Triclinic RbAuSeSO8 from first principles

RbAuSeSO8 was modelled from RbAuS2O8 (P-1) by replacing 50% of the S by Se in an ordered pattern.

Method
Our DFT code relaxed the cell in r2SCAN, with our DFT code's soft PAW datasets, plane waves to 500 eV, Gaussian smearing of 0.02 eV. A copy was also relaxed with the hybrid HSE06 (VASP) and PBEsol (our DFT code).

Computing times, on virtual CPUs of a shared AMD EPYC server
Method | k-points | One run
r2SCAN (our DFT code) | 6×5×3 | 2.4 min on 1 CPU
PBEsol (our DFT code) | 6×5×3 | 87 s on 1 CPU
r2SCAN+D4 (our DFT code) | 6×5×3 | 94 s on 1 CPU
mBEEF (VASP) | 6×5×3 | not given
DD-RSH-CAM (VASP) | 4×3×2 | not given
HSE06 (VASP) | 4×3×2 | not given
One run is the wall time to compute the 12-atom cell from scratch, at fixed geometry with those k-points, plus any analysis of its bands, orbitals and charges, which differs between methods. One run of DD-RSH-CAM (VASP) leaves out the run for its permittivity. Semilocal runs correct the energies, forces and stresses of HSE06 (VASP) for a coarse k-mesh, and a single run's time leaves them out.

The formation energy's elemental references include the S8 molecule. The HSE06 k-mesh is coarse, which can put its gap about 0.05 eV off.

Structure
Triclinic, P1 (No. 1), with a = 4.261 Å, b = 5.149 Å, c = 9.067 Å, α = 77.0°, β = 88.4°, γ = 73.9°
O (0.196, 0.741, 0.579), (0.781, 0.265, 0.405), (0.247, 0.594, 0.308), (0.782, 0.386, 0.685), (0.314, 0.439, 0.879), (0.682, 0.545, 0.141), (0.467, 0.145, 0.235), (0.530, 0.893, 0.765)
Se (0.451, 0.619, 0.737)
S (0.548, 0.382, 0.264)
Rb (0.000, 0.997, 0.008)
Au (0.001, 0.495, 0.493)

Properties
Method | Band gap (eV) | Formation energy (eV/atom) | Volume per atom (Å³) | Mean static permittivity
r2SCAN | 2.26 | −1.056 | 15.51 | 6.4
HSE06 | 3.60 | −1.003 | 16.37 | n/a
PBEsol | 2.01 | −1.036 | 16.02 | 7.2

In r2SCAN the gap is indirect; the valence edge is mainly O p; the conduction edge is mainly O p and Au d. The hybrid DD-RSH-CAM in the program VASP disagrees on the band gap, giving 5.69 eV. LDA in the program VASP disagrees on the volume per atom, giving 14.24 Å³. The machine-learned potential SevenNet-0 has no result, as it relaxes the crystal to another structure.

Stability
At 0 K, r2SCAN finds no imaginary vibration at the zone centre.